Relaxed structures: Al3BP3As

Biaxial strain was applied to Al3BP3As in the (001) plane. Positive strain is tensile. Indices refer to the conventional cell of the ordered crystal (Pmm2). The atoms and the rest of the lattice relaxed, so that the only stress is the imposed one.

Al3BP3As (Pmm2), relaxed in optB86b-vdW (VASP):
{"group": "Pmm2", "cell": {"a": 3.714, "b": 7.538, "c": 5.355}, "sites": [["Al", "1a", 0, 0, 0.9882], ["Al", "2h", 0.5, 0.2766, 0.5023], ["As", "1c", 0.5, 0, 0.275], ["B", "1b", 0, 0.5, 0.9928], ["P", "1d", 0.5, 0.5, 0.1945], ["P", "2g", 0, 0.2832, 0.7725]]}

Al3BP3As (Pmm2), relaxed in mBEEF (VASP):
{"group": "Pmm2", "cell": {"a": 3.7, "b": 7.491, "c": 5.33}, "sites": [["Al", "1a", 0, 0, 0.9899], ["Al", "2h", 0.5, 0.2752, 0.5026], ["As", "1c", 0.5, 0, 0.273], ["B", "1b", 0, 0.5, 0.992], ["P", "1d", 0.5, 0.5, 0.1962], ["P", "2g", 0, 0.2823, 0.7719]]}

Al3BP3As (Pmm2), -1.5% biaxial strain in the (001) plane, relaxed in r2SCAN (our DFT code):
{"group": "Pmm2", "cell": {"a": 3.655, "b": 7.408, "c": 5.404}, "sites": [["Al", "1a", 0, 0, 0.9898], ["Al", "2h", 0.5, 0.2756, 0.5019], ["As", "1c", 0.5, 0, 0.2735], ["B", "1b", 0, 0.5, 0.9931], ["P", "1d", 0.5, 0.5, 0.1951], ["P", "2g", 0, 0.2821, 0.7723]]}

Al3BP3As (Pmm2), -1.5% biaxial strain in the (001) plane, relaxed in PBEsol (our DFT code):
{"group": "Pmm2", "cell": {"a": 3.633, "b": 7.39, "c": 5.402}, "sites": [["Al", "1a", 0, 0, 0.9879], ["Al", "2h", 0.5, 0.2777, 0.5016], ["As", "1c", 0.5, 0, 0.2754], ["B", "1b", 0, 0.5, 0.9945], ["P", "1d", 0.5, 0.5, 0.1915], ["P", "2g", 0, 0.2839, 0.7737]]}

Al3BP3As (Pmm2), -1.5% biaxial strain in the (001) plane, relaxed in optB86b-vdW (VASP):
{"group": "Pmm2", "cell": {"a": 3.658, "b": 7.425, "c": 5.42}, "sites": [["Al", "1a", 0, 0, 0.9879], ["Al", "2h", 0.5, 0.2772, 0.5021], ["As", "1c", 0.5, 0, 0.2748], ["B", "1b", 0, 0.5, 0.9939], ["P", "1d", 0.5, 0.5, 0.1936], ["P", "2g", 0, 0.2831, 0.7728]]}

Al3BP3As (Pmm2), -1.5% biaxial strain in the (001) plane, relaxed in mBEEF (VASP):
{"group": "Pmm2", "cell": {"a": 3.644, "b": 7.379, "c": 5.39}, "sites": [["Al", "1a", 0, 0, 0.9895], ["Al", "2h", 0.5, 0.2759, 0.5024], ["As", "1c", 0.5, 0, 0.273], ["B", "1b", 0, 0.5, 0.9932], ["P", "1d", 0.5, 0.5, 0.1951], ["P", "2g", 0, 0.2823, 0.7723]]}

Al3BP3As (Pmm2), -0.75% biaxial strain in the (001) plane, relaxed in r2SCAN (our DFT code):
{"group": "Pmm2", "cell": {"a": 3.683, "b": 7.465, "c": 5.373}, "sites": [["Al", "1a", 0, 0, 0.99], ["Al", "2h", 0.5, 0.2754, 0.502], ["As", "1c", 0.5, 0, 0.2736], ["B", "1b", 0, 0.5, 0.9926], ["P", "1d", 0.5, 0.5, 0.1956], ["P", "2g", 0, 0.2822, 0.7722]]}

Al3BP3As (Pmm2), -0.75% biaxial strain in the (001) plane, relaxed in PBEsol (our DFT code):
{"group": "Pmm2", "cell": {"a": 3.661, "b": 7.446, "c": 5.37}, "sites": [["Al", "1a", 0, 0, 0.988], ["Al", "2h", 0.5, 0.2773, 0.5017], ["As", "1c", 0.5, 0, 0.2755], ["B", "1b", 0, 0.5, 0.994], ["P", "1d", 0.5, 0.5, 0.192], ["P", "2g", 0, 0.2839, 0.7736]]}

Al3BP3As (Pmm2), -0.75% biaxial strain in the (001) plane, relaxed in optB86b-vdW (VASP):
{"group": "Pmm2", "cell": {"a": 3.686, "b": 7.482, "c": 5.388}, "sites": [["Al", "1a", 0, 0, 0.988], ["Al", "2h", 0.5, 0.2769, 0.5022], ["As", "1c", 0.5, 0, 0.2748], ["B", "1b", 0, 0.5, 0.9934], ["P", "1d", 0.5, 0.5, 0.194], ["P", "2g", 0, 0.2832, 0.7726]]}

Al3BP3As (Pmm2), -0.75% biaxial strain in the (001) plane, relaxed in mBEEF (VASP):
{"group": "Pmm2", "cell": {"a": 3.672, "b": 7.435, "c": 5.36}, "sites": [["Al", "1a", 0, 0, 0.9897], ["Al", "2h", 0.5, 0.2755, 0.5025], ["As", "1c", 0.5, 0, 0.273], ["B", "1b", 0, 0.5, 0.9926], ["P", "1d", 0.5, 0.5, 0.1956], ["P", "2g", 0, 0.2823, 0.7721]]}

Al3BP3As (Pmm2), +0.75% biaxial strain in the (001) plane, relaxed in r2SCAN (our DFT code):
{"group": "Pmm2", "cell": {"a": 3.738, "b": 7.578, "c": 5.31}, "sites": [["Al", "1a", 0, 0, 0.9904], ["Al", "2h", 0.5, 0.2749, 0.5022], ["As", "1c", 0.5, 0, 0.2738], ["B", "1b", 0, 0.5, 0.9913], ["P", "1d", 0.5, 0.5, 0.1965], ["P", "2g", 0, 0.2823, 0.7718]]}

Al3BP3As (Pmm2), +0.75% biaxial strain in the (001) plane, relaxed in PBEsol (our DFT code):
{"group": "Pmm2", "cell": {"a": 3.716, "b": 7.558, "c": 5.302}, "sites": [["Al", "1a", 0, 0, 0.9883], ["Al", "2h", 0.5, 0.2766, 0.5019], ["As", "1c", 0.5, 0, 0.2757], ["B", "1b", 0, 0.5, 0.9928], ["P", "1d", 0.5, 0.5, 0.1928], ["P", "2g", 0, 0.284, 0.7733]]}

Al3BP3As (Pmm2), +0.75% biaxial strain in the (001) plane, relaxed in optB86b-vdW (VASP):
{"group": "Pmm2", "cell": {"a": 3.742, "b": 7.595, "c": 5.322}, "sites": [["Al", "1a", 0, 0, 0.9884], ["Al", "2h", 0.5, 0.2763, 0.5024], ["As", "1c", 0.5, 0, 0.2751], ["B", "1b", 0, 0.5, 0.9922], ["P", "1d", 0.5, 0.5, 0.1949], ["P", "2g", 0, 0.2833, 0.7723]]}

Al3BP3As (Pmm2), +0.75% biaxial strain in the (001) plane, relaxed in mBEEF (VASP):
{"group": "Pmm2", "cell": {"a": 3.727, "b": 7.547, "c": 5.3}, "sites": [["Al", "1a", 0, 0, 0.9902], ["Al", "2h", 0.5, 0.275, 0.5027], ["As", "1c", 0.5, 0, 0.2731], ["B", "1b", 0, 0.5, 0.9914], ["P", "1d", 0.5, 0.5, 0.1967], ["P", "2g", 0, 0.2824, 0.7716]]}

Al3BP3As (Pmm2), +1.5% biaxial strain in the (001) plane, relaxed in r2SCAN (our DFT code):
{"group": "Pmm2", "cell": {"a": 3.766, "b": 7.634, "c": 5.278}, "sites": [["Al", "1a", 0, 0, 0.9907], ["Al", "2h", 0.5, 0.2747, 0.5023], ["As", "1c", 0.5, 0, 0.274], ["B", "1b", 0, 0.5, 0.9906], ["P", "1d", 0.5, 0.5, 0.1969], ["P", "2g", 0, 0.2823, 0.7716]]}

Al3BP3As (Pmm2), +1.5% biaxial strain in the (001) plane, relaxed in PBEsol (our DFT code):
{"group": "Pmm2", "cell": {"a": 3.744, "b": 7.615, "c": 5.268}, "sites": [["Al", "1a", 0, 0, 0.9885], ["Al", "2h", 0.5, 0.2764, 0.502], ["As", "1c", 0.5, 0, 0.2758], ["B", "1b", 0, 0.5, 0.9922], ["P", "1d", 0.5, 0.5, 0.1932], ["P", "2g", 0, 0.2841, 0.7731]]}

Al3BP3As (Pmm2), +1.5% biaxial strain in the (001) plane, relaxed in optB86b-vdW (VASP):
{"group": "Pmm2", "cell": {"a": 3.77, "b": 7.652, "c": 5.288}, "sites": [["Al", "1a", 0, 0, 0.9887], ["Al", "2h", 0.5, 0.2761, 0.5025], ["As", "1c", 0.5, 0, 0.2753], ["B", "1b", 0, 0.5, 0.9915], ["P", "1d", 0.5, 0.5, 0.1953], ["P", "2g", 0, 0.2834, 0.7721]]}

Al3BP3As (Pmm2), +1.5% biaxial strain in the (001) plane, relaxed in mBEEF (VASP):
{"group": "Pmm2", "cell": {"a": 3.755, "b": 7.604, "c": 5.269}, "sites": [["Al", "1a", 0, 0, 0.9905], ["Al", "2h", 0.5, 0.2747, 0.5028], ["As", "1c", 0.5, 0, 0.2732], ["B", "1b", 0, 0.5, 0.9907], ["P", "1d", 0.5, 0.5, 0.1972], ["P", "2g", 0, 0.2824, 0.7714]]}

Al3BP3As (Pmm2), +1.5% biaxial strain in the (001) plane, other dimensions held, relaxed in r2SCAN (our DFT code):
{"group": "Pmm2", "cell": {"a": 3.766, "b": 7.634, "c": 5.342}, "sites": [["Al", "1a", 0, 0, 0.9916], ["Al", "2h", 0.5, 0.2748, 0.5023], ["As", "1c", 0.5, 0, 0.2737], ["B", "1b", 0, 0.5, 0.9901], ["P", "1d", 0.5, 0.5, 0.197], ["P", "2g", 0, 0.2823, 0.7715]]}

Al3BP3As (Pmm2), +1.5% biaxial strain in the (001) plane, other dimensions held, relaxed in PBEsol (our DFT code):
{"group": "Pmm2", "cell": {"a": 3.744, "b": 7.615, "c": 5.336}, "sites": [["Al", "1a", 0, 0, 0.9895], ["Al", "2h", 0.5, 0.2766, 0.502], ["As", "1c", 0.5, 0, 0.2756], ["B", "1b", 0, 0.5, 0.9916], ["P", "1d", 0.5, 0.5, 0.1933], ["P", "2g", 0, 0.284, 0.773]]}

Al3BP3As (Pmm2), +1.5% biaxial strain in the (001) plane, other dimensions held, relaxed in optB86b-vdW (VASP):
{"group": "Pmm2", "cell": {"a": 3.77, "b": 7.652, "c": 5.356}, "sites": [["Al", "1a", 0, 0, 0.9897], ["Al", "2h", 0.5, 0.2762, 0.5025], ["As", "1c", 0.5, 0, 0.275], ["B", "1b", 0, 0.5, 0.991], ["P", "1d", 0.5, 0.5, 0.1954], ["P", "2g", 0, 0.2833, 0.772]]}

Al3BP3As (Pmm2), +1.5% biaxial strain in the (001) plane, other dimensions held, relaxed in mBEEF (VASP):
{"group": "Pmm2", "cell": {"a": 3.755, "b": 7.604, "c": 5.33}, "sites": [["Al", "1a", 0, 0, 0.9914], ["Al", "2h", 0.5, 0.2748, 0.5027], ["As", "1c", 0.5, 0, 0.273], ["B", "1b", 0, 0.5, 0.9902], ["P", "1d", 0.5, 0.5, 0.1972], ["P", "2g", 0, 0.2824, 0.7713]]}
